Relaxed structures: Ta7VC8

One point defect at a time was put into Ta7VC8: C vacancy (site 1 of 4); C vacancy (site 3 of 4); Ta vacancy (site 4 of 4). The perfect cell has 32 atoms. Its lattice was held, and the atoms relaxed.

Ta7VC8 (P-1), relaxed in r2SCAN:
{"group": "P-1", "cell": {"a": 3.133, "b": 5.433, "c": 10.388, "alpha": 84.96, "beta": 81.33, "gamma": 90.0}, "sites": [["C", "2i", 0.0602, 0.1832, 0.8797], ["C", "2i", 0.1864, 0.5613, 0.627], ["C", "2i", 0.3134, 0.9374, 0.3731], ["C", "2i", 0.4388, 0.3101, 0.1225], ["Ta", "1c", 0, 0.5, 0], ["Ta", "2i", 0.1222, 0.8774, 0.7559], ["Ta", "2i", 0.251, 0.2482, 0.4981], ["Ta", "2i", 0.3754, 0.6297, 0.2485], ["V", "1d", 0.5, 0, 0]]}

Ta7VC8 (P-1), relaxed in PBEsol:
{"group": "P-1", "cell": {"a": 3.117, "b": 5.402, "c": 10.333, "alpha": 95.04, "beta": 98.68, "gamma": 90.0}, "sites": [["C", "2i", 0.0596, 0.1818, 0.1194], ["C", "2i", 0.1864, 0.5612, 0.3728], ["C", "2i", 0.3135, 0.9373, 0.6269], ["C", "2i", 0.439, 0.3087, 0.878], ["Ta", "1c", 0, 0.5, 0], ["Ta", "2i", 0.1224, 0.8769, 0.245], ["Ta", "2i", 0.2507, 0.2489, 0.5014], ["Ta", "2i", 0.3764, 0.629, 0.7524], ["V", "1d", 0.5, 0, 0]]}

A neutral C vacancy (site 1 of 4) in Ta7VC8 (P-1), 32-atom cell, relaxed in r2SCAN:
31
Lattice="0 6.2662 0 0.4804 -3.1331 -5.4113 -10.2692 -1.5665 0.0053" pbc="T T T"
V -9.75 -3.23 -5.394
V -9.743 0.083 -5.351
C -5.986 -0.003 -5.07
Ta -2.102 -0.006 -4.765
Ta -2.097 -3.132 -4.746
C -8.639 -1.563 -4.42
C -8.627 1.569 -4.406
Ta -4.75 -1.548 -4.042
Ta -4.739 1.543 -4.049
C -0.926 -1.568 -3.738
C -0.918 1.571 -3.74
Ta -7.41 0.025 -3.399
Ta -7.451 3.125 -3.377
C -3.607 -0.002 -3.045
C -3.565 3.134 -3.036
Ta -10.02 -1.548 -2.718
Ta 0.238 3.123 -2.701
C -6.232 -1.565 -2.372
C -6.227 1.567 -2.365
Ta -2.396 1.567 -2.012
Ta -2.387 4.704 -2.005
C -8.857 -0.002 -1.67
C -8.824 3.138 -1.665
Ta -5 0.002 -1.376
Ta -5.051 3.124 -1.345
C -1.152 -0.001 -0.994
C -1.165 3.131 -0.994
Ta -7.726 1.589 -0.671
Ta -7.698 4.676 -0.687
C -3.806 1.565 -0.338
C -3.811 4.696 -0.341

A neutral C vacancy (site 1 of 4) in Ta7VC8 (P-1), 32-atom cell, relaxed in PBEsol:
31
Lattice="0 6.2343 0 0.4775 -3.1171 -5.3805 -10.215 -1.5586 0.0045" pbc="T T T"
V -9.7 -3.199 -5.368
V -9.698 0.072 -5.329
C -5.955 -0.002 -5.041
Ta -2.099 -3.116 -4.717
Ta -2.1 -0.004 -4.731
C -8.601 -1.557 -4.403
C -8.588 1.561 -4.39
Ta -4.725 -1.536 -4.018
Ta -4.717 1.532 -4.023
C -0.916 -1.56 -3.723
C -0.91 1.563 -3.724
Ta -7.377 0.019 -3.376
Ta -7.418 3.11 -3.355
C -3.584 -0.002 -3.026
C -3.547 3.118 -3.019
Ta -9.967 -1.543 -2.7
Ta -9.974 1.549 -2.685
C -6.201 -1.557 -2.36
C -6.196 1.559 -2.354
Ta -2.374 1.559 -2.001
Ta -2.365 4.678 -1.996
C -8.813 -0.002 -1.655
C -8.784 3.122 -1.651
Ta -4.97 0.002 -1.372
Ta -5.018 3.11 -1.34
C -1.138 -0.001 -0.981
C -1.145 3.115 -0.978
Ta -7.679 1.583 -0.672
Ta -7.657 4.651 -0.683
C -3.789 1.556 -0.336
C -3.793 4.674 -0.339

A neutral C vacancy (site 3 of 4) in Ta7VC8 (P-1), 32-atom cell, relaxed in r2SCAN:
31
Lattice="0 6.2662 0 0.4804 -3.1331 -5.4113 -10.2692 -1.5665 0.0053" pbc="T T T"
V -9.784 -3.01 -5.404
V 0.397 1.514 -5.319
C -6.026 -3.134 -5.085
C -5.99 0.004 -5.072
Ta -2.078 -3.12 -4.752
Ta -2.085 -0.011 -4.735
C -8.639 -1.555 -4.426
C -8.646 1.556 -4.438
Ta -4.788 -1.566 -4.059
Ta -4.787 1.566 -4.059
C -0.912 -1.565 -3.727
C -0.884 1.563 -3.723
Ta -7.412 -3.134 -3.417
Ta -7.45 -0.033 -3.422
C -3.567 -0.003 -3.034
C -3.565 3.133 -3.033
Ta 0.216 0.029 -2.714
Ta 0.237 3.097 -2.745
C -6.228 -1.568 -2.375
C -6.232 1.563 -2.382
Ta -2.335 1.576 -1.989
Ta -2.319 4.666 -1.997
C -8.861 0.001 -1.675
Ta -5.043 -0.006 -1.37
Ta -5.043 3.14 -1.344
C -1.123 -0.015 -0.98
C -1.133 3.146 -0.989
Ta -7.649 1.53 -0.659
Ta -7.669 -1.529 -0.646
C -3.8 1.566 -0.337
C -3.805 4.699 -0.341

A neutral C vacancy (site 3 of 4) in Ta7VC8 (P-1), 32-atom cell, relaxed in PBEsol:
31
Lattice="0 6.2343 0 0.4775 -3.1171 -5.3805 -10.215 -1.5586 0.0045" pbc="T T T"
V -9.73 -3.021 -5.374
V 0.395 1.514 -5.287
C -5.991 -3.118 -5.056
C -5.961 0.004 -5.045
Ta -2.074 -3.106 -4.72
Ta -2.077 -0.01 -4.709
C -8.6 -1.548 -4.406
C -8.61 1.549 -4.42
Ta -4.764 -1.557 -4.034
Ta -4.76 1.555 -4.035
C -0.901 -1.558 -3.711
C -0.881 1.555 -3.703
Ta -7.375 -3.117 -3.405
Ta -7.415 -0.024 -3.398
C -3.545 -0.003 -3.016
C -3.544 3.117 -3.015
Ta 0.217 0.028 -2.702
Ta 0.231 3.083 -2.724
C -6.2 -1.56 -2.363
C -6.205 1.557 -2.369
Ta -2.319 1.567 -1.979
Ta -2.304 4.651 -1.988
C -8.819 0.001 -1.661
Ta -5.015 -0.005 -1.36
Ta -5.016 3.121 -1.341
C -1.106 -0.014 -0.967
C -1.119 3.13 -0.977
Ta -7.61 1.526 -0.656
Ta -7.622 -1.523 -0.647
C -3.78 1.558 -0.335
C -3.784 4.675 -0.34

A neutral Ta vacancy (site 4 of 4) in Ta7VC8 (P-1), 32-atom cell, relaxed in r2SCAN:
31
Lattice="0 6.2662 0 0.4804 -3.1331 -5.4113 -10.2692 -1.5665 0.0053" pbc="T T T"
C -5.962 -3.168 -5.047
C -5.959 0.034 -5.046
Ta -2.093 -0.004 -4.758
Ta -2.034 3.132 -4.752
C -8.641 -1.566 -4.409
C -8.642 1.571 -4.427
Ta -4.813 -1.572 -4.098
Ta -4.686 1.569 -4.046
C -0.914 -1.571 -3.736
C -0.915 1.568 -3.736
Ta -7.439 -3.114 -3.402
Ta -7.439 -0.011 -3.402
C -3.568 -0.007 -3.031
C -3.574 3.141 -3.039
Ta 0.141 -0.003 -2.682
Ta -9.973 1.57 -2.637
C -6.237 -1.566 -2.368
C -6.195 1.567 -2.409
Ta -2.376 1.594 -1.998
Ta -2.43 4.686 -2.022
C -8.878 -0.022 -1.674
C -8.876 3.156 -1.678
Ta -5.092 0.027 -1.332
Ta -5.113 3.104 -1.333
C -1.158 -0.005 -0.992
C -1.136 3.135 -0.988
Ta -7.713 -1.566 -0.666
C -3.825 1.562 -0.338
C -3.816 4.703 -0.346
V -10.138 0.121 -0.007
V -10.179 3 -0.015

A neutral Ta vacancy (site 4 of 4) in Ta7VC8 (P-1), 32-atom cell, relaxed in PBEsol:
31
Lattice="0 6.2343 0 0.4775 -3.1171 -5.3805 -10.215 -1.5586 0.0045" pbc="T T T"
C -5.941 -3.143 -5.025
C -5.938 0.025 -5.024
Ta -2.09 -0.002 -4.724
Ta -2.04 3.117 -4.72
C -8.595 -1.559 -4.4
C -8.608 1.562 -4.408
Ta -4.787 -1.563 -4.069
Ta -4.675 1.561 -4.025
C -0.903 -1.562 -3.718
C -0.905 1.56 -3.719
Ta -7.403 -3.103 -3.38
Ta -7.403 -0.011 -3.381
C -3.548 -0.005 -3.014
C -3.554 3.123 -3.023
Ta 0.161 -0.003 -2.676
Ta -9.927 1.561 -2.632
C -6.207 -1.558 -2.356
C -6.175 1.559 -2.389
Ta -2.354 1.579 -1.991
Ta -2.398 4.662 -2.008
C -8.825 -0.012 -1.655
C -8.824 3.13 -1.658
Ta -5.054 0.024 -1.33
Ta -5.071 3.092 -1.331
C -1.135 -0.004 -0.978
C -1.124 3.119 -0.975
Ta -7.661 -1.558 -0.662
C -3.802 1.554 -0.336
C -3.796 4.679 -0.343
V -10.109 0.103 -0.009
V -10.144 3.01 -0.014
